Relaxed structures: LaScBi2O6

In LaScBi2O6, one Bi atom in 6 (site 2 of 2) was replaced by Si, Cd or Sn. All runs used one cell of 30 atoms, in which the atoms and the lattice relaxed.

LaScBi2O6 (R3), relaxed in r2SCAN:
{"group": "R3", "cell": {"a": 6.046, "c": 14.785}, "sites": [["Bi", "3a", 0, 0, 0.0122], ["Bi", "3a", 0, 0, 0.5094], ["La", "3a", 0, 0, 0.2354], ["O", "9b", 0.0819, 0.3524, 0.7777], ["O", "9b", 0.083, 0.6818, 0.2821], ["Sc", "3a", 0, 0, 0.7206]]}

LaScBi2O6 (R3), relaxed in r2SCAN+D3(BJ)-ATM:
{"group": "R3", "cell": {"a": 6.026, "c": 14.661}, "sites": [["Bi", "3a", 0, 0, 0.4923], ["Bi", "3a", 0, 0, 0.9891], ["La", "3a", 0, 0, 0.7639], ["O", "9b", 0.0123, 0.7477, 0.3845], ["O", "9b", 0.0188, 0.4123, 0.5551], ["Sc", "3a", 0, 0, 0.2791]]}

Si substituting for Bi (site 2 of 2) in LaScBi2O6 (R3), 1 in 6, spin-polarized, relaxed in r2SCAN (doubtful: the cells may differ in a second way, such as a distortion that only some of them made, so their differences needn't come from the stated change):
30
Lattice="-5.7286 0 0 -2.8643 -4.9611 0 0 0 15.8522" pbc="T T T"
Bi 0 0 0.053
O -2.393 -3.185 1.345
O -4.426 -1.296 1.345
O -1.774 -0.48 1.345
La -5.729 -3.307 1.646
Bi -2.864 -1.654 3.112
O -6.731 -4.533 3.648
O -4.166 -3.563 3.648
O -6.289 -1.827 3.648
Sc 0 0 4.394
Bi -5.729 -3.307 5.23
O -2.503 -3.542 6.014
O -4.68 -1.022 6.014
O -1.409 -0.397 6.014
Si 0 0 7.052
La -2.864 -1.654 7.521
O -7.145 -4.567 8.134
O -3.93 -3.905 8.134
O -6.111 -1.451 8.134
Sc -5.729 -3.307 9.152
La 0 0 10.056
O -1.683 -2.849 10.343
O -4.49 -2.079 10.343
O -2.42 -0.033 10.343
Bi -2.864 -1.654 11.62
Bi -5.729 -3.307 13.634
O -6.313 -4.861 14.905
O -4.091 -3.037 14.905
O -6.781 -2.024 14.905
Sc -2.864 -1.654 15.762

Si substituting for Bi (site 2 of 2) in LaScBi2O6 (R3), 1 in 6, spin-polarized, relaxed in PBEsol (doubtful: the cells may differ in a second way, such as a distortion that only some of them made, so their differences needn't come from the stated change):
30
Lattice="-5.7038 0 0 -2.8519 -4.9396 0 0 0 15.6094" pbc="T T T"
O -2.36 -3.162 1.287
O -4.41 -1.314 1.287
O -1.785 -0.463 1.287
La -5.704 -3.293 1.609
Bi -2.852 -1.647 3.053
O -6.706 -4.512 3.58
O -4.147 -3.552 3.58
O -6.258 -1.816 3.58
Sc 0 0 4.313
Bi -5.704 -3.293 5.185
O -2.479 -3.518 5.935
O -4.659 -1.034 5.935
O -1.418 -0.388 5.935
Si 0 0 6.972
La -2.852 -1.647 7.444
O -7.101 -4.562 8.052
O -3.907 -3.868 8.052
O -6.104 -1.449 8.052
Sc -5.704 -3.293 9.067
La 0 0 9.958
O -1.676 -2.858 10.251
O -4.489 -2.059 10.251
O -2.39 -0.022 10.251
Bi -2.852 -1.647 11.541
Bi -5.704 -3.293 13.319
O -6.317 -4.858 14.585
O -4.042 -3.042 14.585
O -6.753 -1.979 14.585
Sc -2.852 -1.647 15.477
Bi 0 0 15.593

Si substituting for Bi (site 2 of 2) in LaScBi2O6 (R3), 1 in 6, spin-polarized, relaxed in r2SCAN+D3(BJ)-ATM (doubtful: the cells may differ in a second way, such as a distortion that only some of them made, so their differences needn't come from the stated change):
30
Lattice="-5.7158 0 0 -2.8579 -4.95 0 0 0 15.6546" pbc="T T T"
Bi 0 0 0.014
O -2.395 -3.183 1.314
O -4.417 -1.284 1.314
O -1.762 -0.483 1.314
La -5.716 -3.3 1.595
Bi -2.858 -1.65 3.085
O -6.712 -4.519 3.593
O -4.162 -3.553 3.593
O -6.273 -1.828 3.593
Sc 0 0 4.316
Bi -5.716 -3.3 5.178
O -2.501 -3.53 5.937
O -4.664 -1.019 5.937
O -1.408 -0.401 5.937
Si 0 0 6.97
La -2.858 -1.65 7.453
O -7.129 -4.553 8.052
O -3.924 -3.898 8.052
O -6.094 -1.449 8.052
Sc -5.716 -3.3 9.062
La 0 0 9.974
O -1.677 -2.84 10.255
O -4.478 -2.078 10.255
O -2.418 -0.033 10.255
Bi -2.858 -1.65 11.539
Bi -5.716 -3.3 13.403
O -6.294 -4.851 14.68
O -4.084 -3.025 14.68
O -6.77 -2.024 14.68
Sc -2.858 -1.65 15.545

Cd substituting for Bi (site 2 of 2) in LaScBi2O6 (R3), 1 in 6, spin-polarized, relaxed in r2SCAN:
30
Lattice="-5.9315 0 0 -2.9658 -5.1369 0 0 0 14.9167" pbc="T T T"
O -2.14 -3.032 0.71
O -4.521 -1.767 0.71
O -2.236 -0.338 0.71
La -5.932 -3.425 1.475
Bi -2.966 -1.712 2.352
O -7.036 -4.777 3.3
O -4.208 -3.705 3.3
O -6.55 -1.792 3.3
Sc 0 0 4.265
Bi -5.932 -3.425 4.79
O -4.634 -5.065 5.68
O -8.001 -3.728 5.68
O -5.16 -1.481 5.68
La -2.966 -1.712 6.562
Cd 0 0 7.483
O -3.967 -3.223 8.353
O -1.157 -1.824 8.353
O -3.773 -0.09 8.353
Sc -5.932 -3.425 9.149
Bi -2.966 -1.712 9.861
O -5.17 -4.761 10.716
O -7.47 -3.416 10.716
O -5.155 -2.097 10.716
La 0 0 11.324
Bi -5.932 -3.425 12.349
O -3.544 -3.507 13.178
O -1.122 -1.316 13.178
O -4.231 -0.314 13.178
Sc -2.966 -1.712 14.084
Bi 0 0 14.683

Cd substituting for Bi (site 2 of 2) in LaScBi2O6 (R3), 1 in 6, spin-polarized, relaxed in PBEsol:
30
Lattice="-5.89 0 0 -2.945 -5.1009 0 0 0 14.9213" pbc="T T T"
O -2.127 -3.03 0.71
O -4.505 -1.744 0.71
O -2.203 -0.327 0.71
La -5.89 -3.401 1.496
Bi -2.945 -1.7 2.388
O -6.983 -4.764 3.291
O -4.163 -3.665 3.291
O -6.524 -1.773 3.291
Sc 0 0 4.274
Bi -5.89 -3.401 4.803
O -4.602 -5.037 5.671
O -7.951 -3.698 5.671
O -5.117 -1.467 5.671
La -2.945 -1.7 6.591
Cd 0 0 7.5
O -3.953 -3.198 8.323
O -1.144 -1.824 8.323
O -3.739 -0.079 8.323
Sc -5.89 -3.401 9.144
Bi -2.945 -1.7 9.864
O -5.119 -4.737 10.699
O -7.433 -3.4 10.699
O -5.118 -2.065 10.699
La 0 0 11.374
Bi -5.89 -3.401 12.364
O -3.547 -3.471 13.185
O -1.11 -1.336 13.185
O -4.177 -0.293 13.185
Sc -2.945 -1.7 14.101
Bi 0 0 14.721

Cd substituting for Bi (site 2 of 2) in LaScBi2O6 (R3), 1 in 6, spin-polarized, relaxed in r2SCAN+D3(BJ)-ATM:
30
Lattice="-5.9223 0 0 -2.9611 -5.1289 0 0 0 14.8112" pbc="T T T"
O -2.141 -3.029 0.699
O -4.514 -1.76 0.699
O -2.229 -0.34 0.699
La -5.922 -3.419 1.449
Bi -2.961 -1.71 2.345
O -7.025 -4.769 3.27
O -4.201 -3.699 3.27
O -6.54 -1.789 3.27
Sc 0 0 4.231
Bi -5.922 -3.419 4.761
O -4.627 -5.056 5.643
O -7.987 -3.722 5.643
O -5.153 -1.48 5.643
La -2.961 -1.71 6.522
Cd 0 0 7.437
O -3.957 -3.224 8.301
O -1.152 -1.815 8.301
O -3.774 -0.09 8.301
Sc -5.922 -3.419 9.087
Bi -2.961 -1.71 9.817
O -5.171 -4.755 10.65
O -7.454 -3.402 10.65
O -5.141 -2.101 10.65
La 0 0 11.219
Bi -5.922 -3.419 12.283
O -3.538 -3.502 13.071
O -1.121 -1.313 13.071
O -4.225 -0.314 13.071
Sc -2.961 -1.71 13.972
Bi 0 0 14.58

Sn substituting for Bi (site 2 of 2) in LaScBi2O6 (R3), 1 in 6, spin-polarized, relaxed in r2SCAN:
30
Lattice="-6.0209 0 0 -3.0104 -5.2142 0 0 0 14.2864" pbc="T T T"
O -2.161 -3.042 0.616
O -4.564 -1.822 0.616
O -2.306 -0.351 0.616
La -6.021 -3.476 1.361
Bi -3.01 -1.738 2.228
O -7.157 -4.755 3.166
O -4.345 -3.821 3.166
O -6.561 -1.852 3.166
Sc 0 0 3.999
Bi -6.021 -3.476 4.644
O -2.452 -3.72 5.545
O -5.006 -1.231 5.545
O -1.574 -0.264 5.545
La -3.01 -1.738 6.696
Sn 0 0 6.919
O -7.269 -5.014 8.009
O -4.065 -3.789 8.009
O -6.728 -1.626 8.009
Sc -6.021 -3.476 8.729
Bi -3.01 -1.738 10.166
O -5.319 -4.812 10.305
O -7.529 -3.416 10.305
O -5.215 -2.2 10.305
La 0 0 10.41
Bi -6.021 -3.476 11.934
O -3.573 -3.582 12.469
O -1.132 -1.303 12.469
O -4.326 -0.329 12.469
Sc -3.01 -1.738 13.397
Bi 0 0 13.905

Sn substituting for Bi (site 2 of 2) in LaScBi2O6 (R3), 1 in 6, spin-polarized, relaxed in PBEsol:
30
Lattice="-5.9773 0 0 -2.9887 -5.1765 0 0 0 14.2258" pbc="T T T"
O -2.149 -3.047 0.609
O -4.553 -1.792 0.609
O -2.264 -0.337 0.609
La -5.977 -3.451 1.379
Bi -2.989 -1.726 2.267
O -7.088 -4.771 3.142
O -4.279 -3.752 3.142
O -6.566 -1.829 3.142
Sc 0 0 3.972
Bi -5.977 -3.451 4.67
O -2.388 -3.694 5.502
O -4.993 -1.262 5.502
O -1.585 -0.221 5.502
La -2.989 -1.726 6.676
Sn 0 0 6.899
O -7.176 -5.01 7.945
O -4.028 -3.71 7.945
O -6.728 -1.634 7.945
Sc -5.977 -3.451 8.693
Bi -2.989 -1.726 10.104
O -5.263 -4.771 10.24
O -7.477 -3.41 10.24
O -5.192 -2.172 10.24
La 0 0 10.453
Bi -5.977 -3.451 11.905
O -3.556 -3.545 12.408
O -1.129 -1.307 12.408
O -4.28 -0.325 12.408
Sc -2.989 -1.726 13.346
Bi 0 0 13.902

Sn substituting for Bi (site 2 of 2) in LaScBi2O6 (R3), 1 in 6, spin-polarized, relaxed in r2SCAN+D3(BJ)-ATM:
30
Lattice="-6.0069 0 0 -3.0034 -5.2021 0 0 0 14.2008" pbc="T T T"
O -2.168 -3.043 0.621
O -4.555 -1.803 0.621
O -2.287 -0.356 0.621
La -6.007 -3.468 1.338
Bi -3.003 -1.734 2.245
O -7.134 -4.752 3.138
O -4.331 -3.802 3.138
O -6.556 -1.85 3.138
Sc 0 0 3.958
Bi -6.007 -3.468 4.624
O -2.441 -3.71 5.499
O -4.996 -1.234 5.499
O -1.574 -0.259 5.499
La -3.003 -1.734 6.658
Sn 0 0 6.871
O -7.25 -5.006 7.954
O -4.053 -3.776 7.954
O -6.717 -1.622 7.954
Sc -6.007 -3.468 8.677
Bi -3.003 -1.734 10.108
O -5.307 -4.801 10.244
O -7.511 -3.408 10.244
O -5.203 -2.196 10.244
La 0 0 10.355
Bi -6.007 -3.468 11.875
O -3.57 -3.573 12.396
O -1.127 -1.305 12.396
O -4.313 -0.324 12.396
Sc -3.003 -1.734 13.323
Bi 0 0 13.844
